Relaxed structures: B2AsSb

Biaxial strain was applied to B2AsSb in the (0001) plane. Positive strain is tensile. Indices refer to the conventional cell of the ordered crystal (R3m). On the cubic axes of the simpler crystal in which As and Sb aren't told apart, (0001) is of the type {111}. The atoms and the rest of the lattice relaxed, so that the only stress is the imposed one.

B2AsSb (R3m), relaxed in PBEsol+D3 (GPAW):
{"group": "R3m", "cell": {"a": 3.52, "c": 17.282}, "sites": [["As", "3a", 0, 0, 0.9989], ["B", "3a", 0, 0, 0.3701], ["B", "3a", 0, 0, 0.8805], ["Sb", "3a", 0, 0, 0.5005]]}

B2AsSb (R3m), relaxed in TM (VASP):
{"group": "R3m", "cell": {"a": 3.531, "c": 17.352}, "sites": [["As", "3a", 0, 0, 0.9989], ["B", "3a", 0, 0, 0.3697], ["B", "3a", 0, 0, 0.881], ["Sb", "3a", 0, 0, 0.5004]]}

B2AsSb (R3m), relaxed in WC (SIESTA):
{"group": "R3m", "cell": {"a": 3.571, "c": 17.505}, "sites": [["As", "3a", 0, 0, 0.9989], ["B", "3a", 0, 0, 0.3701], ["B", "3a", 0, 0, 0.8803], ["Sb", "3a", 0, 0, 0.5006]]}

B2AsSb (R3m), +0.8% biaxial strain in the (0001) plane, relaxed in r2SCAN (VASP):
{"group": "R3m", "cell": {"a": 3.587, "c": 17.425}, "sites": [["As", "3a", 0, 0, 0.0013], ["B", "3a", 0, 0, 0.1195], ["B", "3a", 0, 0, 0.6301], ["Sb", "3a", 0, 0, 0.499]]}

B2AsSb (R3m), +0.8% biaxial strain in the (0001) plane, relaxed in PBEsol (Quantum ESPRESSO):
{"group": "R3m", "cell": {"a": 3.572, "c": 17.349}, "sites": [["As", "3a", 0, 0, 0.999], ["B", "3a", 0, 0, 0.37], ["B", "3a", 0, 0, 0.8802], ["Sb", "3a", 0, 0, 0.5008]]}

B2AsSb (R3m), +0.8% biaxial strain in the (0001) plane, relaxed in PBEsol+D3 (GPAW):
{"group": "R3m", "cell": {"a": 3.548, "c": 17.245}, "sites": [["As", "3a", 0, 0, 0.999], ["B", "3a", 0, 0, 0.37], ["B", "3a", 0, 0, 0.8802], ["Sb", "3a", 0, 0, 0.5008]]}

B2AsSb (R3m), +0.8% biaxial strain in the (0001) plane, relaxed in TM (VASP):
{"group": "R3m", "cell": {"a": 3.559, "c": 17.31}, "sites": [["As", "3a", 0, 0, 0.001], ["B", "3a", 0, 0, 0.1194], ["B", "3a", 0, 0, 0.6303], ["Sb", "3a", 0, 0, 0.4993]]}

B2AsSb (R3m), +0.8% biaxial strain in the (0001) plane, relaxed in WC (SIESTA):
{"group": "R3m", "cell": {"a": 3.599, "c": 17.468}, "sites": [["As", "3a", 0, 0, 0.999], ["B", "3a", 0, 0, 0.3701], ["B", "3a", 0, 0, 0.8801], ["Sb", "3a", 0, 0, 0.5008]]}

B2AsSb (R3m), +1.6% biaxial strain in the (0001) plane, relaxed in r2SCAN (VASP):
{"group": "R3m", "cell": {"a": 3.615, "c": 17.392}, "sites": [["As", "3a", 0, 0, 0.9988], ["B", "3a", 0, 0, 0.3698], ["B", "3a", 0, 0, 0.8802], ["Sb", "3a", 0, 0, 0.5012]]}

B2AsSb (R3m), +1.6% biaxial strain in the (0001) plane, relaxed in PBEsol (Quantum ESPRESSO):
{"group": "R3m", "cell": {"a": 3.6, "c": 17.313}, "sites": [["As", "3a", 0, 0, 0.9991], ["B", "3a", 0, 0, 0.3699], ["B", "3a", 0, 0, 0.8799], ["Sb", "3a", 0, 0, 0.5011]]}

B2AsSb (R3m), +1.6% biaxial strain in the (0001) plane, relaxed in PBEsol+D3 (GPAW):
{"group": "R3m", "cell": {"a": 3.577, "c": 17.21}, "sites": [["As", "3a", 0, 0, 0.9991], ["B", "3a", 0, 0, 0.37], ["B", "3a", 0, 0, 0.8799], ["Sb", "3a", 0, 0, 0.501]]}

B2AsSb (R3m), +1.6% biaxial strain in the (0001) plane, relaxed in TM (VASP):
{"group": "R3m", "cell": {"a": 3.588, "c": 17.27}, "sites": [["As", "3a", 0, 0, 0.9991], ["B", "3a", 0, 0, 0.3696], ["B", "3a", 0, 0, 0.8803], ["Sb", "3a", 0, 0, 0.501]]}

B2AsSb (R3m), +1.6% biaxial strain in the (0001) plane, relaxed in WC (SIESTA):
{"group": "R3m", "cell": {"a": 3.628, "c": 17.431}, "sites": [["As", "3a", 0, 0, 0.9991], ["B", "3a", 0, 0, 0.37], ["B", "3a", 0, 0, 0.8798], ["Sb", "3a", 0, 0, 0.5011]]}

B2AsSb (R3m), +2.4% biaxial strain in the (0001) plane, relaxed in r2SCAN (VASP):
{"group": "R3m", "cell": {"a": 3.644, "c": 17.361}, "sites": [["As", "3a", 0, 0, 0.0011], ["B", "3a", 0, 0, 0.1201], ["B", "3a", 0, 0, 0.6302], ["Sb", "3a", 0, 0, 0.4986]]}

B2AsSb (R3m), +2.4% biaxial strain in the (0001) plane, relaxed in PBEsol (Quantum ESPRESSO):
{"group": "R3m", "cell": {"a": 3.628, "c": 17.278}, "sites": [["As", "3a", 0, 0, 0.9991], ["B", "3a", 0, 0, 0.3699], ["B", "3a", 0, 0, 0.8797], ["Sb", "3a", 0, 0, 0.5013]]}

B2AsSb (R3m), +2.4% biaxial strain in the (0001) plane, relaxed in PBEsol+D3 (GPAW):
{"group": "R3m", "cell": {"a": 3.605, "c": 17.176}, "sites": [["As", "3a", 0, 0, 0.9992], ["B", "3a", 0, 0, 0.3699], ["B", "3a", 0, 0, 0.8796], ["Sb", "3a", 0, 0, 0.5013]]}

B2AsSb (R3m), +2.4% biaxial strain in the (0001) plane, relaxed in TM (VASP):
{"group": "R3m", "cell": {"a": 3.616, "c": 17.231}, "sites": [["As", "3a", 0, 0, 0.9992], ["B", "3a", 0, 0, 0.3696], ["B", "3a", 0, 0, 0.88], ["Sb", "3a", 0, 0, 0.5012]]}

B2AsSb (R3m), +2.4% biaxial strain in the (0001) plane, relaxed in WC (SIESTA):
{"group": "R3m", "cell": {"a": 3.657, "c": 17.396}, "sites": [["As", "3a", 0, 0, 0.9992], ["B", "3a", 0, 0, 0.37], ["B", "3a", 0, 0, 0.8795], ["Sb", "3a", 0, 0, 0.5013]]}

B2AsSb (R3m), +2.4% biaxial strain in the (0001) plane, other dimensions held, relaxed in r2SCAN (VASP):
{"group": "R3m", "cell": {"a": 3.644, "c": 17.459}, "sites": [["As", "3a", 0, 0, 0.0013], ["B", "3a", 0, 0, 0.12], ["B", "3a", 0, 0, 0.6301], ["Sb", "3a", 0, 0, 0.4987]]}

B2AsSb (R3m), +2.4% biaxial strain in the (0001) plane, other dimensions held, relaxed in PBEsol (Quantum ESPRESSO):
{"group": "R3m", "cell": {"a": 3.628, "c": 17.387}, "sites": [["As", "3a", 0, 0, 0.999], ["B", "3a", 0, 0, 0.37], ["B", "3a", 0, 0, 0.8798], ["Sb", "3a", 0, 0, 0.5012]]}

B2AsSb (R3m), +2.4% biaxial strain in the (0001) plane, other dimensions held, relaxed in PBEsol+D3 (GPAW):
{"group": "R3m", "cell": {"a": 3.605, "c": 17.282}, "sites": [["As", "3a", 0, 0, 0.9991], ["B", "3a", 0, 0, 0.37], ["B", "3a", 0, 0, 0.8798], ["Sb", "3a", 0, 0, 0.5012]]}

B2AsSb (R3m), +2.4% biaxial strain in the (0001) plane, other dimensions held, relaxed in TM (VASP):
{"group": "R3m", "cell": {"a": 3.616, "c": 17.352}, "sites": [["As", "3a", 0, 0, 0.999], ["B", "3a", 0, 0, 0.3697], ["B", "3a", 0, 0, 0.8802], ["Sb", "3a", 0, 0, 0.5011]]}

B2AsSb (R3m), +2.4% biaxial strain in the (0001) plane, other dimensions held, relaxed in WC (SIESTA):
{"group": "R3m", "cell": {"a": 3.657, "c": 17.506}, "sites": [["As", "3a", 0, 0, 0.9991], ["B", "3a", 0, 0, 0.3701], ["B", "3a", 0, 0, 0.8796], ["Sb", "3a", 0, 0, 0.5012]]}
